Relaxed structures from a DFT study of Au on Si's site in Si3N4 (P63/m)

They can include metastable forms and reference structures, such as a clean host or a free molecule. Learned potentials proposed many of the starting structures, and made any amorphous part.

A periodic cell (AuN48Si35, atomic moments summing to 2.4 μB), relaxed in DD-RSH-CAM:
84
Lattice="3.8028 -6.5866 5.8122 -7.6055 0 5.8122 -3.8028 -6.5866 -5.8122" pbc="T T T"
N -2.791 -8.758 -2.166
N -2.375 -4.57 -2.159
N -6.284 -6.425 -2.128
Si -3.99 -3.949 -2.105
N -1.092 -11.168 -0.985
Si -3.598 -9.277 -0.724
N -5.173 -8.556 -0.708
N -9.008 -6.805 -0.733
N -1.459 -6.756 -0.731
Si -6.199 -5.439 -0.707
Si -1.566 -5.028 -0.712
N -4.779 -4.448 -0.656
N -1.379 -1.954 -0.729
Au -0.333 -10.417 0.736
N -7.6 -8.773 0.729
N -2.769 -8.777 0.737
N 0.033 -8.492 0.737
Si -6.013 -8.099 0.74
Si -8.982 -7.729 0.735
Si -1.459 -7.639 0.738
N -6.192 -6.379 0.75
N -2.389 -4.587 0.749
N -3.798 -2.203 0.732
Si -2.212 -1.518 0.733
Si -3.987 -3.918 0.765
Si -2.488 -12.071 2.225
Si -5.4 -11.662 2.167
N -3.821 -10.983 2.166
Si -3.6 -9.275 2.197
N -5.176 -8.55 2.191
N -9.001 -6.802 2.206
N -1.47 -6.76 2.207
Si -6.195 -5.433 2.195
Si 1.402 -5.402 2.185
Si -9.143 -5.075 2.218
Si -1.573 -5.034 2.207
N -7.561 -4.39 2.221
N -4.79 -4.426 2.2
N 0.017 -4.373 2.195
Si -7.379 -2.677 2.191
Si 0.212 -2.656 2.187
N -1.375 -1.957 2.192
N -1.073 -11.191 2.45
N -6.198 -11.194 3.621
Si -7.791 -10.515 3.58
N -2.786 -8.765 3.636
N -0.017 -8.81 3.625
Si -6.011 -8.099 3.648
Si 1.574 -8.128 3.62
Si -1.385 -7.748 3.637
N 1.31 -6.421 3.589
N -2.413 -4.593 3.649
Si -3.997 -3.908 3.636
N -6.582 -2.167 3.64
N -3.801 -2.207 3.625
Si -5.173 -1.162 3.634
N -7.602 -8.788 3.666
Si -8.99 -7.748 3.65
N -6.188 -6.374 3.65
Si -2.219 -1.536 3.653
Si -5.345 -11.669 5.059
N -3.763 -10.978 5.065
Si -3.579 -9.268 5.09
N -5.153 -8.536 5.091
N -1.414 -6.803 5.091
Si 1.31 -5.484 5.053
Si -6.199 -5.398 5.084
Si -1.603 -5.076 5.095
N -7.582 -4.371 5.106
N -4.805 -4.388 5.069
N -0.024 -4.398 5.1
Si -7.393 -2.651 5.093
N -6.014 -11.185 6.544
N -2.779 -8.769 6.545
Si -5.919 -8.017 6.542
Si -1.376 -7.752 6.543
N 1.371 -6.387 6.543
N -6.122 -6.316 6.536
N -2.435 -4.625 6.535
Si -4.004 -3.9 6.515
N -6.591 -2.151 6.548
N -4.8 -4.396 7.949
N -5.154 -8.538 7.993
N -1.407 -6.8 7.991

A periodic cell (AuN48Si35, charge -3), relaxed in HSE06:
84
Lattice="3.8028 -6.5866 5.8122 -7.6055 0 5.8122 -3.8028 -6.5866 -5.8122" pbc="T T T"
N -2.839 -8.666 -2.197
N -6.267 -6.435 -2.157
N -2.379 -4.574 -2.169
N -1.5 -10.771 -1.091
Si -3.535 -9.32 -0.731
N -5.161 -8.575 -0.725
N -8.988 -6.78 -0.742
N -1.454 -6.76 -0.717
Si -6.169 -5.43 -0.749
Si -1.576 -5.048 -0.717
N -4.742 -4.461 -0.673
N -1.371 -1.952 -0.729
Au -0.172 -10.996 0.462
N -7.594 -8.751 0.704
N -2.805 -8.733 0.727
Si -5.987 -8.103 0.723
Si -8.967 -7.692 0.734
Si -1.351 -7.745 0.741
N -6.17 -6.373 0.733
N -2.376 -4.574 0.749
Si -3.972 -3.92 0.738
N -3.801 -2.202 0.734
Si -2.222 -1.496 0.717
N 0.04 -8.577 0.771
N -3.875 -10.988 2.143
Si -2.473 -12.012 2.21
Si -5.445 -11.657 2.163
Si -3.577 -9.286 2.168
N -5.176 -8.558 2.187
N -8.966 -6.787 2.213
N -1.471 -6.763 2.201
Si -6.165 -5.441 2.196
Si 1.434 -5.394 2.195
Si -1.564 -5.054 2.199
Si -9.087 -5.05 2.225
N -4.771 -4.427 2.178
N 0.025 -4.365 2.207
Si -7.376 -2.669 2.194
Si 0.212 -2.64 2.18
N -1.386 -1.964 2.167
N -7.489 -4.38 2.297
N -1.212 -10.999 2.432
N -6.242 -11.208 3.616
Si -0.214 -10.522 3.625
N -7.597 -8.754 3.632
N -2.803 -8.731 3.624
Si 1.572 -8.125 3.61
Si -1.382 -7.753 3.616
N 1.341 -6.418 3.601
N -2.447 -4.608 3.629
Si -4.01 -3.894 3.621
N -3.8 -2.198 3.606
N -6.57 -2.15 3.647
Si -2.204 -1.536 3.646
Si -5.165 -1.139 3.634
Si -7.845 -10.472 3.673
N -0.008 -8.796 3.679
Si -6.003 -8.112 3.655
Si -8.986 -7.729 3.661
N -6.144 -6.377 3.654
N -3.717 -10.972 4.984
Si 1.259 -5.428 5.041
Si -5.34 -11.621 5.081
Si -3.584 -9.263 5.072
N -5.147 -8.537 5.095
N -1.449 -6.81 5.084
Si -6.195 -5.41 5.1
Si -1.673 -5.091 5.091
N -7.583 -4.371 5.121
N -0.134 -4.415 5.107
N -4.829 -4.349 5.057
Si -7.387 -2.65 5.093
N -2.771 -8.784 6.539
Si -1.379 -7.755 6.534
N 1.323 -6.38 6.527
N -6.057 -6.308 6.546
N -2.5 -4.652 6.528
Si -4.032 -3.874 6.523
N -6.58 -2.13 6.542
N -5.805 -11.131 6.582
Si -6.025 -8.077 6.552
N -5.131 -8.526 8.005
N -1.431 -6.8 7.979
N -4.801 -4.349 7.959

A periodic cell (AuN48Si35, charge -1, atomic moments summing to 1.6 μB), relaxed in HSE06:
84
Lattice="3.8028 -6.5866 5.8122 -7.6055 0 5.8122 -3.8028 -6.5866 -5.8122" pbc="T T T"
N -2.795 -8.75 -2.176
N -2.383 -4.584 -2.162
N -6.291 -6.448 -2.127
Si -3.997 -3.943 -2.079
N -1.172 -11.075 -1.087
Si -3.586 -9.291 -0.728
N -5.172 -8.575 -0.72
N -9.013 -6.805 -0.741
N -1.46 -6.769 -0.73
Si -6.2 -5.455 -0.708
Si -1.574 -5.049 -0.714
N -1.374 -1.962 -0.736
N -4.781 -4.466 -0.626
Au -0.4 -10.624 0.728
N -7.603 -8.78 0.702
N -2.775 -8.779 0.726
N 0.018 -8.574 0.736
Si -6.007 -8.122 0.732
Si -8.982 -7.73 0.727
Si -1.407 -7.695 0.734
N -6.195 -6.403 0.748
N -2.389 -4.586 0.748
N -3.793 -2.204 0.741
Si -2.206 -1.514 0.724
Si -3.985 -3.922 0.773
Si -2.486 -12.067 2.236
Si -5.416 -11.669 2.161
N -3.839 -10.997 2.158
Si -3.59 -9.29 2.181
N -5.173 -8.569 2.185
N -9.005 -6.801 2.196
N -1.473 -6.773 2.2
Si -6.203 -5.452 2.192
Si 1.399 -5.431 2.161
Si -9.152 -5.068 2.202
Si -1.571 -5.055 2.195
N -7.556 -4.398 2.221
N -4.799 -4.442 2.197
N 0.02 -4.384 2.189
Si -7.382 -2.685 2.184
Si 0.218 -2.667 2.182
N -1.372 -1.97 2.181
N -1.152 -11.115 2.542
Si -7.805 -10.502 3.538
N -6.215 -11.205 3.611
N -7.604 -8.783 3.615
N -2.791 -8.763 3.627
Si -6.011 -8.125 3.644
Si 1.569 -8.141 3.609
Si -1.38 -7.758 3.627
Si -8.987 -7.746 3.646
N -6.186 -6.398 3.641
N 1.308 -6.438 3.571
N -2.419 -4.606 3.637
Si -4.006 -3.925 3.626
N -6.577 -2.177 3.633
N -3.805 -2.224 3.617
Si -2.219 -1.554 3.644
Si -5.17 -1.165 3.628
N -0.015 -8.814 3.664
N -3.754 -10.986 5.047
Si 1.318 -5.475 5.021
Si -5.351 -11.659 5.058
Si -3.579 -9.273 5.08
N -5.154 -8.561 5.085
N -1.42 -6.809 5.085
Si -6.213 -5.43 5.078
Si -1.609 -5.085 5.086
N -7.586 -4.383 5.1
N -4.82 -4.409 5.053
N -0.039 -4.41 5.087
Si -7.392 -2.664 5.084
N -6.027 -11.201 6.536
N -2.773 -8.782 6.539
Si -5.986 -8.092 6.535
Si -1.376 -7.759 6.534
N -6.136 -6.36 6.519
N 1.395 -6.378 6.533
N -2.446 -4.634 6.521
Si -4.013 -3.908 6.489
N -6.589 -2.16 6.538
N -4.81 -4.411 7.902
N -5.153 -8.559 7.989
N -1.414 -6.808 7.982

A periodic cell (AuN48Si35, atomic moments summing to 2.4 μB), relaxed in HSE06:
84
Lattice="3.8028 -6.5866 5.8122 -7.6055 0 5.8122 -3.8028 -6.5866 -5.8122" pbc="T T T"
N -2.783 -8.755 -2.164
N -2.378 -4.57 -2.161
N -6.282 -6.434 -2.129
Si -3.996 -3.954 -2.102
N -1.095 -11.162 -0.983
Si -3.591 -9.279 -0.723
N -5.167 -8.561 -0.708
N -9.008 -6.795 -0.729
N -1.456 -6.751 -0.732
Si -6.205 -5.451 -0.706
Si -1.569 -5.023 -0.71
N -4.789 -4.455 -0.654
N -1.376 -1.959 -0.73
Au -0.348 -10.418 0.738
N -7.6 -8.771 0.729
N -2.763 -8.77 0.734
N 0.038 -8.493 0.74
Si -6.008 -8.108 0.741
Si -8.978 -7.724 0.736
Si -1.452 -7.631 0.741
N -2.395 -4.581 0.749
N -3.797 -2.202 0.733
Si -2.21 -1.521 0.731
N -6.192 -6.389 0.752
Si -3.994 -3.916 0.763
Si -2.494 -12.08 2.224
Si -5.405 -11.658 2.168
N -3.823 -10.985 2.164
Si -3.592 -9.278 2.192
N -5.17 -8.556 2.192
N -9.002 -6.793 2.205
N -1.468 -6.756 2.215
Si -6.199 -5.441 2.198
Si 1.395 -5.406 2.185
Si -9.145 -5.065 2.214
Si -1.575 -5.029 2.204
N -7.558 -4.389 2.223
N -4.798 -4.43 2.197
N 0.016 -4.369 2.195
Si -7.373 -2.676 2.192
Si 0.219 -2.653 2.188
N -1.371 -1.962 2.189
N -1.083 -11.193 2.451
N -6.199 -11.189 3.623
Si -7.794 -10.515 3.578
N -2.78 -8.767 3.632
N -0.018 -8.817 3.626
Si -6.008 -8.109 3.648
Si 1.572 -8.132 3.622
Si -8.985 -7.742 3.649
Si -1.38 -7.749 3.641
N 1.307 -6.426 3.586
N -2.417 -4.592 3.647
Si -4.004 -3.909 3.633
N -6.575 -2.163 3.64
N -3.803 -2.208 3.626
Si -5.169 -1.153 3.636
N -7.603 -8.788 3.668
N -6.189 -6.385 3.651
Si -2.215 -1.546 3.652
Si -5.345 -11.658 5.062
N -3.757 -10.976 5.062
Si -3.571 -9.266 5.09
N -5.146 -8.537 5.092
N -1.414 -6.797 5.091
Si 1.31 -5.488 5.051
Si -6.205 -5.4 5.078
Si -1.606 -5.071 5.094
N -7.584 -4.367 5.106
N -4.811 -4.388 5.07
N -0.024 -4.399 5.1
Si -7.387 -2.648 5.092
N -6.036 -11.186 6.545
N -2.771 -8.77 6.546
Si -5.911 -8.019 6.544
Si -1.371 -7.747 6.542
N 1.37 -6.391 6.541
N -6.118 -6.316 6.532
N -2.44 -4.622 6.534
Si -4.009 -3.896 6.516
N -6.586 -2.148 6.547
N -4.809 -4.396 7.947
N -5.148 -8.539 7.998
N -1.407 -6.795 7.99

A periodic cell (AuN48Si35, charge +2, atomic moments summing to 0.7 μB), relaxed in HSE06:
84
Lattice="3.8028 -6.5866 5.8122 -7.6055 0 5.8122 -3.8028 -6.5866 -5.8122" pbc="T T T"
N -2.761 -8.78 -2.17
N -6.325 -6.462 -2.092
N -2.393 -4.535 -2.148
Si -4.028 -4.025 -2.111
N -1.047 -11.104 -0.817
N -1.536 -6.703 -0.766
Si -3.563 -9.317 -0.736
N -5.123 -8.564 -0.682
N -9.049 -6.772 -0.711
Si -6.252 -5.466 -0.687
Si -1.586 -4.977 -0.706
N -4.832 -4.457 -0.664
N -1.392 -1.983 -0.744
N 0.089 -8.462 0.295
N -2.598 -8.908 0.748
Si -5.995 -8.103 0.749
Si -8.992 -7.72 0.736
Si -1.416 -7.589 0.665
N -3.806 -2.222 0.688
Si -2.212 -1.563 0.731
N -7.595 -8.765 0.792
N -6.212 -6.39 0.769
N -2.415 -4.58 0.757
Si -4.022 -3.93 0.764
Au -0.436 -10.236 0.92
Si -2.51 -12.157 2.246
Si -5.405 -11.671 2.173
N -3.808 -11.014 2.182
Si -3.567 -9.321 2.208
N -5.12 -8.541 2.183
N -9.042 -6.764 2.186
N -1.412 -6.776 2.163
Si -6.227 -5.423 2.2
Si 1.398 -5.393 2.211
Si -9.198 -5.037 2.229
Si -1.579 -5.029 2.199
N -7.608 -4.379 2.202
N -4.824 -4.418 2.208
N 0.013 -4.378 2.206
Si -7.374 -2.665 2.181
Si 0.215 -2.662 2.182
N -1.379 -1.981 2.201
N -1.01 -11.395 2.404
N -0.018 -8.861 3.445
N -6.213 -11.172 3.627
Si -7.782 -10.494 3.629
N -2.731 -8.825 3.622
Si -5.94 -8.052 3.637
Si 1.6 -8.137 3.597
Si -1.383 -7.759 3.601
Si -9.029 -7.691 3.63
N 1.378 -6.406 3.634
N -2.427 -4.622 3.646
Si -4.013 -3.918 3.647
N -6.585 -2.16 3.634
Si -5.172 -1.15 3.647
N -7.585 -8.737 3.719
N -6.203 -6.354 3.658
N -3.803 -2.215 3.662
Si -2.208 -1.565 3.674
N -5.063 -8.486 5.048
Si -5.409 -11.634 5.085
N -3.812 -10.983 5.103
Si -3.534 -9.282 5.087
N -1.394 -6.824 5.061
Si 1.315 -5.511 5.118
Si -6.211 -5.377 5.094
Si -1.61 -5.094 5.091
N -7.593 -4.36 5.105
N -4.811 -4.383 5.101
N -0.011 -4.425 5.11
Si -7.387 -2.645 5.087
N -2.757 -8.78 6.543
Si -5.843 -7.978 6.474
Si -1.366 -7.753 6.536
N -2.437 -4.632 6.54
Si -4.007 -3.899 6.547
N -6.588 -2.157 6.547
N -6.149 -11.03 6.575
N 1.353 -6.438 6.558
N -6.131 -6.3 6.556
N -5.157 -8.517 7.952
N -1.399 -6.802 7.991
N -4.807 -4.376 8.014

A periodic cell (AuN48Si35, charge +3), relaxed in HSE06:
84
Lattice="3.8028 -6.5866 5.8122 -7.6055 0 5.8122 -3.8028 -6.5866 -5.8122" pbc="T T T"
N -2.771 -8.792 -2.179
Si -1.506 -7.647 -2.163
N -2.394 -4.524 -2.162
N -6.304 -6.458 -2.107
Si -4.031 -4.035 -2.124
N -1.047 -11.146 -0.767
N -1.597 -6.666 -0.774
N -1.41 -1.99 -0.768
Si -3.586 -9.338 -0.744
N -5.139 -8.574 -0.685
N -9.042 -6.783 -0.713
Si -6.242 -5.471 -0.699
Si -1.598 -4.94 -0.708
N -4.829 -4.455 -0.673
Si -1.458 -7.601 0.606
N -2.626 -8.905 0.731
Si -6.006 -8.101 0.744
Si -8.998 -7.733 0.734
N -3.808 -2.228 0.663
Si -2.219 -1.573 0.719
N -6.211 -6.388 0.762
N -2.417 -4.566 0.756
Si -4.026 -3.928 0.762
Au -0.422 -10.211 0.922
N -7.599 -8.769 0.856
N -1.378 -6.804 2.109
Si -2.508 -12.162 2.227
Si -5.404 -11.682 2.163
N -3.809 -11.02 2.172
Si -3.575 -9.333 2.198
N -5.144 -8.552 2.187
N -9.029 -6.774 2.191
Si -6.223 -5.413 2.186
Si 1.393 -5.395 2.212
Si -9.191 -5.034 2.228
Si -1.577 -5.042 2.18
N -7.609 -4.377 2.196
N -4.825 -4.414 2.206
N 0.011 -4.383 2.196
Si -7.38 -2.661 2.161
Si 0.201 -2.67 2.165
N -1.385 -1.986 2.192
N -1.009 -11.379 2.38
N -0.023 -8.88 3.339
N -6.205 -11.165 3.628
N -2.727 -8.831 3.597
Si 1.599 -8.141 3.564
Si -5.867 -8.007 3.646
Si -1.385 -7.765 3.562
N 1.375 -6.416 3.623
N -2.433 -4.655 3.63
Si -4.01 -3.927 3.65
N -6.604 -2.146 3.616
Si -5.175 -1.157 3.636
Si -7.792 -10.561 3.695
N -6.205 -6.341 3.651
N -3.805 -2.221 3.669
Si -2.212 -1.568 3.663
N -7.583 -8.695 4.169
N -5.007 -8.459 5.034
N -1.385 -6.845 5.033
Si -5.392 -11.647 5.08
N -3.803 -10.988 5.09
Si -3.5 -9.294 5.075
Si 1.309 -5.531 5.118
Si -6.218 -5.361 5.095
Si -1.614 -5.115 5.076
N -7.598 -4.352 5.095
N -4.812 -4.379 5.115
N -0.017 -4.441 5.097
Si -7.398 -2.635 5.07
N -7.548 -8.546 5.69
Si -5.836 -7.975 6.421
N -2.745 -8.791 6.534
Si -1.359 -7.757 6.522
N -6.165 -6.314 6.549
N -2.439 -4.65 6.532
N -6.601 -2.153 6.535
N -6.13 -11.02 6.567
N 1.334 -6.454 6.554
Si -3.999 -3.904 6.564
N -5.183 -8.529 7.906
N -1.4 -6.81 7.982
N -4.806 -4.352 8.047

A periodic cell (AuN48Si35, charge -3), relaxed in DD-RSH-CAM:
84
Lattice="3.8028 -6.5866 5.8122 -7.6055 0 5.8122 -3.8028 -6.5866 -5.8122" pbc="T T T"
N -2.84 -8.684 -2.19
N -6.268 -6.432 -2.151
N -2.378 -4.582 -2.173
N -1.445 -10.826 -1.106
Si -3.563 -9.3 -0.724
N -5.175 -8.564 -0.722
N -8.987 -6.794 -0.743
N -1.46 -6.766 -0.726
Si -6.161 -5.424 -0.746
Si -1.578 -5.054 -0.72
N -4.734 -4.457 -0.665
N -1.378 -1.946 -0.731
Au -0.171 -10.993 0.521
N -7.595 -8.756 0.704
N -2.812 -8.735 0.728
Si -5.999 -8.092 0.729
Si -8.973 -7.702 0.734
Si -1.359 -7.74 0.737
N -6.17 -6.365 0.738
N -2.372 -4.578 0.748
Si -3.963 -3.917 0.743
N -3.8 -2.198 0.735
Si -2.224 -1.486 0.717
N 0.035 -8.555 0.766
N -3.876 -10.985 2.147
Si -2.476 -12.008 2.217
Si -5.441 -11.66 2.169
Si -3.584 -9.282 2.172
N -5.183 -8.551 2.186
N -8.971 -6.799 2.213
N -1.478 -6.767 2.202
Si -6.161 -5.429 2.198
Si -9.082 -5.06 2.221
Si -1.564 -5.06 2.198
N -4.763 -4.422 2.18
N 0.022 -4.367 2.201
Si -7.386 -2.668 2.194
Si 0.205 -2.644 2.183
N -1.39 -1.957 2.169
N -7.489 -4.378 2.302
N -1.237 -10.985 2.466
N -6.235 -11.213 3.625
Si -7.838 -10.48 3.646
Si -0.211 -10.52 3.633
N -7.597 -8.762 3.626
N -2.812 -8.725 3.628
Si 1.567 -8.12 3.606
Si -1.387 -7.754 3.618
N 1.329 -6.418 3.589
N -2.434 -4.609 3.634
Si -3.998 -3.897 3.621
N -6.58 -2.151 3.648
N -3.802 -2.2 3.607
Si -2.214 -1.529 3.644
Si -5.172 -1.149 3.633
N -0.01 -8.794 3.676
Si -6.01 -8.105 3.653
Si -8.99 -7.742 3.658
N -6.148 -6.371 3.652
N -3.705 -10.967 4.982
Si 1.273 -5.426 5.03
Si -5.318 -11.635 5.079
Si -3.591 -9.258 5.074
N -5.155 -8.534 5.091
N -1.444 -6.811 5.086
Si -6.193 -5.402 5.095
Si -1.653 -5.09 5.093
N -7.587 -4.372 5.117
N -4.819 -4.352 5.052
N -0.115 -4.405 5.106
Si -7.397 -2.65 5.093
N -2.778 -8.779 6.541
Si -6.031 -8.068 6.547
Si -1.383 -7.758 6.535
N 1.329 -6.369 6.528
N -6.062 -6.301 6.537
N -2.484 -4.65 6.529
Si -4.02 -3.88 6.514
N -6.589 -2.135 6.543
N -5.774 -11.151 6.572
N -4.797 -4.356 7.94
N -5.14 -8.525 8
N -1.431 -6.804 7.981
Si -6.173 -5.393 7.999
